Relaxed structures: BP

In BP, one B atom in 36 was replaced by Sb, Pt or Au. All runs used one cell of 72 atoms, in which the atoms and the lattice relaxed.

Sb substituting for B in BP (P63mc), 1 in 36, relaxed in r2SCAN:
{"group": "P3m1", "cell": {"a": 9.674, "c": 10.638}, "sites": [["B", "1a", 0, 0, 0.9964], ["B", "1b", "1/3", "2/3", 0.4999], ["B", "1b", "1/3", "2/3", 0.9991], ["B", "1c", "2/3", "1/3", 0.0004], ["B", "1c", "2/3", "1/3", 0.5012], ["B", "3d", 0.1109, 0.5555, 0.7497], ["B", "3d", 0.112, 0.556, 0.2497], ["B", "3d", 0.1134, 0.2269, 0.2443], ["B", "3d", 0.1154, 0.2307, 0.7556], ["B", "3d", 0.444, 0.222, 0.7505], ["B", "3d", 0.4448, 0.2224, 0.2509], ["B", "6e", 0.3354, 0.0008, 0.0001], ["B", "6e", 0.3392, 0.0009, 0.4992], ["P", "1a", 0, 0, 0.284], ["P", "1a", 0, 0, 0.8069], ["P", "1b", "1/3", "2/3", 0.3128], ["P", "1b", "1/3", "2/3", 0.8115], ["P", "1c", "2/3", "1/3", 0.3141], ["P", "1c", "2/3", "1/3", 0.8127], ["P", "3d", 0.1109, 0.5555, 0.5625], ["P", "3d", 0.1117, 0.5559, 0.0629], ["P", "3d", 0.1124, 0.2249, 0.0581], ["P", "3d", 0.1359, 0.2718, 0.5756], ["P", "3d", 0.4439, 0.222, 0.5635], ["P", "3d", 0.4448, 0.2224, 0.0635], ["P", "6e", 0.0003, 0.3338, 0.3122], ["P", "6e", 0.336, 0.0008, 0.8146], ["Sb", "1a", 0, 0, 0.5077]]}

Sb substituting for B in BP (P63mc), 1 in 36, relaxed in PBEsol:
{"group": "P3m1", "cell": {"a": 9.635, "c": 10.591}, "sites": [["B", "1a", 0, 0, 0.9966], ["B", "1b", "1/3", "2/3", 0.4999], ["B", "1b", "1/3", "2/3", 0.999], ["B", "1c", "2/3", "1/3", 0.0003], ["B", "1c", "2/3", "1/3", 0.5012], ["B", "3d", 0.1111, 0.5555, 0.7495], ["B", "3d", 0.112, 0.556, 0.2497], ["B", "3d", 0.1136, 0.2271, 0.2443], ["B", "3d", 0.1151, 0.2302, 0.7561], ["B", "3d", 0.4441, 0.2221, 0.7505], ["B", "3d", 0.4448, 0.2224, 0.2509], ["B", "6e", 0.3356, 0.0009, 0.0002], ["B", "6e", 0.3394, 0.0015, 0.4989], ["P", "1a", 0, 0, 0.2829], ["P", "1a", 0, 0, 0.807], ["P", "1b", "1/3", "2/3", 0.3129], ["P", "1b", "1/3", "2/3", 0.8113], ["P", "1c", "2/3", "1/3", 0.3142], ["P", "1c", "2/3", "1/3", 0.8127], ["P", "3d", 0.111, 0.5555, 0.5624], ["P", "3d", 0.1118, 0.5559, 0.063], ["P", "3d", 0.1125, 0.225, 0.0579], ["P", "3d", 0.1367, 0.2734, 0.5762], ["P", "3d", 0.444, 0.222, 0.5635], ["P", "3d", 0.4449, 0.2224, 0.0636], ["P", "6e", 0.0002, 0.3338, 0.3122], ["P", "6e", 0.3362, 0.001, 0.8146], ["Sb", "1a", 0, 0, 0.5081]]}

Sb substituting for B in BP (P63mc), 1 in 36, relaxed in r2SCAN+D3(BJ)-ATM:
{"group": "P3m1", "cell": {"a": 9.643, "c": 10.606}, "sites": [["B", "1a", 0, 0, 0.9964], ["B", "1b", "1/3", "2/3", 0.4999], ["B", "1b", "1/3", "2/3", 0.9991], ["B", "1c", "2/3", "1/3", 0.0004], ["B", "1c", "2/3", "1/3", 0.5012], ["B", "3d", 0.1109, 0.5555, 0.7497], ["B", "3d", 0.112, 0.556, 0.2497], ["B", "3d", 0.1135, 0.2269, 0.2443], ["B", "3d", 0.1153, 0.2306, 0.7557], ["B", "3d", 0.444, 0.222, 0.7505], ["B", "3d", 0.4448, 0.2224, 0.2509], ["B", "6e", 0.3354, 0.0008, 0.0001], ["B", "6e", 0.3393, 0.001, 0.4991], ["P", "1a", 0, 0, 0.2839], ["P", "1a", 0, 0, 0.807], ["P", "1b", "1/3", "2/3", 0.3129], ["P", "1b", "1/3", "2/3", 0.8115], ["P", "1c", "2/3", "1/3", 0.3142], ["P", "1c", "2/3", "1/3", 0.8127], ["P", "3d", 0.111, 0.5555, 0.5625], ["P", "3d", 0.1117, 0.5559, 0.063], ["P", "3d", 0.1124, 0.2249, 0.0581], ["P", "3d", 0.136, 0.2719, 0.5756], ["P", "3d", 0.444, 0.222, 0.5635], ["P", "3d", 0.4448, 0.2224, 0.0636], ["P", "6e", 0.0003, 0.3338, 0.3123], ["P", "6e", 0.336, 0.0008, 0.8146], ["Sb", "1a", 0, 0, 0.5077]]}

Pt substituting for B in BP (P63mc), 1 in 36, relaxed in r2SCAN:
{"group": "P3m1", "cell": {"a": 9.603, "c": 10.701}, "sites": [["B", "1a", 0, 0, 0.9974], ["B", "1b", "1/3", "2/3", 0.0007], ["B", "1b", "1/3", "2/3", 0.4998], ["B", "1c", "2/3", "1/3", 0.0011], ["B", "1c", "2/3", "1/3", 0.5006], ["B", "3d", 0.1106, 0.5553, 0.2507], ["B", "3d", 0.1112, 0.5556, 0.7502], ["B", "3d", 0.1132, 0.2265, 0.241], ["B", "3d", 0.1141, 0.2283, 0.7555], ["B", "3d", 0.4444, 0.2222, 0.2513], ["B", "3d", 0.4445, 0.2223, 0.7502], ["B", "6e", 0.0003, 0.3337, 0.5001], ["B", "6e", 0.3357, 0.0009, 0.9996], ["P", "1a", 0, 0, 0.2818], ["P", "1a", 0, 0, 0.8121], ["P", "1b", "1/3", "2/3", 0.3131], ["P", "1b", "1/3", "2/3", 0.8138], ["P", "1c", "2/3", "1/3", 0.3142], ["P", "1c", "2/3", "1/3", 0.8138], ["P", "3d", 0.1111, 0.5555, 0.0639], ["P", "3d", 0.1117, 0.5559, 0.5639], ["P", "3d", 0.1131, 0.2261, 0.0577], ["P", "3d", 0.1211, 0.2423, 0.5752], ["P", "3d", 0.4441, 0.222, 0.5638], ["P", "3d", 0.4446, 0.2223, 0.0643], ["P", "6e", 0.0009, 0.3325, 0.3127], ["P", "6e", 0.3359, 0.0009, 0.815], ["Pt", "1a", 0, 0, 0.4883]]}

Pt substituting for B in BP (P63mc), 1 in 36, relaxed in PBEsol:
{"group": "P3m1", "cell": {"a": 9.566, "c": 10.657}, "sites": [["B", "1a", 0, 0, 0.9976], ["B", "1b", "1/3", "2/3", 0.0007], ["B", "1b", "1/3", "2/3", 0.4996], ["B", "1c", "2/3", "1/3", 0.0011], ["B", "1c", "2/3", "1/3", 0.5006], ["B", "3d", 0.1105, 0.5553, 0.2508], ["B", "3d", 0.1113, 0.5556, 0.75], ["B", "3d", 0.1135, 0.2269, 0.2409], ["B", "3d", 0.1141, 0.2282, 0.7559], ["B", "3d", 0.4444, 0.2222, 0.2514], ["B", "3d", 0.4446, 0.2223, 0.75], ["B", "6e", 0.0001, 0.3335, 0.4999], ["B", "6e", 0.336, 0.001, 0.9996], ["P", "1a", 0, 0, 0.2808], ["P", "1a", 0, 0, 0.812], ["P", "1b", "1/3", "2/3", 0.3131], ["P", "1b", "1/3", "2/3", 0.8138], ["P", "1c", "2/3", "1/3", 0.3144], ["P", "1c", "2/3", "1/3", 0.8139], ["P", "3d", 0.1111, 0.5556, 0.064], ["P", "3d", 0.1118, 0.5559, 0.5639], ["P", "3d", 0.1131, 0.2262, 0.0575], ["P", "3d", 0.1215, 0.243, 0.5756], ["P", "3d", 0.4441, 0.222, 0.5638], ["P", "3d", 0.4446, 0.2223, 0.0645], ["P", "6e", 0.0009, 0.3324, 0.3128], ["P", "6e", 0.3361, 0.0011, 0.8151], ["Pt", "1a", 0, 0, 0.4878]]}

Pt substituting for B in BP (P63mc), 1 in 36, relaxed in r2SCAN+D3(BJ)-ATM:
{"group": "P3m1", "cell": {"a": 9.574, "c": 10.67}, "sites": [["B", "1a", 0, 0, 0.9974], ["B", "1b", "1/3", "2/3", 0.0007], ["B", "1b", "1/3", "2/3", 0.4998], ["B", "1c", "2/3", "1/3", 0.0011], ["B", "1c", "2/3", "1/3", 0.5006], ["B", "3d", 0.1106, 0.5553, 0.2507], ["B", "3d", 0.1112, 0.5556, 0.7501], ["B", "3d", 0.1133, 0.2266, 0.2409], ["B", "3d", 0.1141, 0.2283, 0.7556], ["B", "3d", 0.4444, 0.2222, 0.2513], ["B", "3d", 0.4445, 0.2223, 0.7502], ["B", "6e", 0.0002, 0.3337, 0.5], ["B", "6e", 0.3358, 0.0009, 0.9996], ["P", "1a", 0, 0, 0.2815], ["P", "1a", 0, 0, 0.8121], ["P", "1b", "1/3", "2/3", 0.3131], ["P", "1b", "1/3", "2/3", 0.8138], ["P", "1c", "2/3", "1/3", 0.3143], ["P", "1c", "2/3", "1/3", 0.8138], ["P", "3d", 0.1111, 0.5555, 0.0639], ["P", "3d", 0.1117, 0.5559, 0.5639], ["P", "3d", 0.1131, 0.2261, 0.0577], ["P", "3d", 0.1212, 0.2424, 0.5753], ["P", "3d", 0.4441, 0.222, 0.5638], ["P", "3d", 0.4446, 0.2223, 0.0644], ["P", "6e", 0.0009, 0.3325, 0.3128], ["P", "6e", 0.3359, 0.001, 0.815], ["Pt", "1a", 0, 0, 0.4882]]}

Au substituting for B in BP (P63mc), 1 in 36, relaxed in r2SCAN:
{"group": "P3m1", "cell": {"a": 9.619, "c": 10.699}, "sites": [["Au", "1a", 0, 0, 0.4918], ["B", "1a", 0, 0, 0.9972], ["B", "1b", "1/3", "2/3", 0.0004], ["B", "1b", "1/3", "2/3", 0.4996], ["B", "1c", "2/3", "1/3", 0.0011], ["B", "1c", "2/3", "1/3", 0.5007], ["B", "3d", 0.1108, 0.5554, 0.2504], ["B", "3d", 0.111, 0.5555, 0.75], ["B", "3d", 0.1128, 0.2257, 0.2413], ["B", "3d", 0.1143, 0.2287, 0.7553], ["B", "3d", 0.4444, 0.2222, 0.7502], ["B", "3d", 0.4445, 0.2222, 0.2513], ["B", "6e", 0.0003, 0.3347, 0.4997], ["B", "6e", 0.3356, 0.0008, 0.9998], ["P", "1a", 0, 0, 0.2832], ["P", "1a", 0, 0, 0.8115], ["P", "1b", "1/3", "2/3", 0.313], ["P", "1b", "1/3", "2/3", 0.8134], ["P", "1c", "2/3", "1/3", 0.3142], ["P", "1c", "2/3", "1/3", 0.8136], ["P", "3d", 0.1112, 0.5556, 0.0638], ["P", "3d", 0.1112, 0.5556, 0.5635], ["P", "3d", 0.1129, 0.2258, 0.0579], ["P", "3d", 0.1257, 0.2513, 0.5756], ["P", "3d", 0.4439, 0.222, 0.5637], ["P", "3d", 0.4446, 0.2223, 0.0643], ["P", "6e", 0.0009, 0.3326, 0.3125], ["P", "6e", 0.336, 0.0009, 0.8152]]}

Au substituting for B in BP (P63mc), 1 in 36, relaxed in PBEsol:
{"group": "P3m1", "cell": {"a": 9.581, "c": 10.656}, "sites": [["Au", "1a", 0, 0, 0.4917], ["B", "1a", 0, 0, 0.9975], ["B", "1b", "1/3", "2/3", 0.0003], ["B", "1b", "1/3", "2/3", 0.4994], ["B", "1c", "2/3", "1/3", 0.001], ["B", "1c", "2/3", "1/3", 0.5007], ["B", "3d", 0.1107, 0.5554, 0.2505], ["B", "3d", 0.1111, 0.5555, 0.7498], ["B", "3d", 0.1131, 0.2261, 0.2412], ["B", "3d", 0.1142, 0.2285, 0.7559], ["B", "3d", 0.4445, 0.2222, 0.7501], ["B", "3d", 0.4445, 0.2222, 0.2513], ["B", "6e", 0, 0.3345, 0.4995], ["B", "6e", 0.3359, 0.001, 0.9998], ["P", "1a", 0, 0, 0.2823], ["P", "1a", 0, 0, 0.8115], ["P", "1b", "1/3", "2/3", 0.313], ["P", "1b", "1/3", "2/3", 0.8134], ["P", "1c", "2/3", "1/3", 0.3143], ["P", "1c", "2/3", "1/3", 0.8137], ["P", "3d", 0.1112, 0.5556, 0.0639], ["P", "3d", 0.1113, 0.5557, 0.5634], ["P", "3d", 0.1129, 0.2259, 0.0576], ["P", "3d", 0.1261, 0.2522, 0.576], ["P", "3d", 0.444, 0.222, 0.5637], ["P", "3d", 0.4447, 0.2223, 0.0645], ["P", "6e", 0.0009, 0.3325, 0.3126], ["P", "6e", 0.3362, 0.0011, 0.8152]]}

Au substituting for B in BP (P63mc), 1 in 36, relaxed in r2SCAN+D3(BJ)-ATM:
{"group": "P3m1", "cell": {"a": 9.589, "c": 10.668}, "sites": [["Au", "1a", 0, 0, 0.4917], ["B", "1a", 0, 0, 0.9972], ["B", "1b", "1/3", "2/3", 0.0003], ["B", "1b", "1/3", "2/3", 0.4995], ["B", "1c", "2/3", "1/3", 0.0011], ["B", "1c", "2/3", "1/3", 0.5007], ["B", "3d", 0.1108, 0.5554, 0.2504], ["B", "3d", 0.111, 0.5555, 0.75], ["B", "3d", 0.1129, 0.2258, 0.2412], ["B", "3d", 0.1143, 0.2286, 0.7555], ["B", "3d", 0.4444, 0.2222, 0.7502], ["B", "3d", 0.4445, 0.2222, 0.2513], ["B", "6e", 0.0002, 0.3347, 0.4996], ["B", "6e", 0.3357, 0.0009, 0.9998], ["P", "1a", 0, 0, 0.2829], ["P", "1a", 0, 0, 0.8115], ["P", "1b", "1/3", "2/3", 0.313], ["P", "1b", "1/3", "2/3", 0.8134], ["P", "1c", "2/3", "1/3", 0.3142], ["P", "1c", "2/3", "1/3", 0.8137], ["P", "3d", 0.1112, 0.5556, 0.0638], ["P", "3d", 0.1112, 0.5556, 0.5635], ["P", "3d", 0.1129, 0.2259, 0.0578], ["P", "3d", 0.1258, 0.2515, 0.5758], ["P", "3d", 0.4439, 0.222, 0.5637], ["P", "3d", 0.4446, 0.2223, 0.0643], ["P", "6e", 0.0009, 0.3326, 0.3125], ["P", "6e", 0.336, 0.001, 0.8152]]}
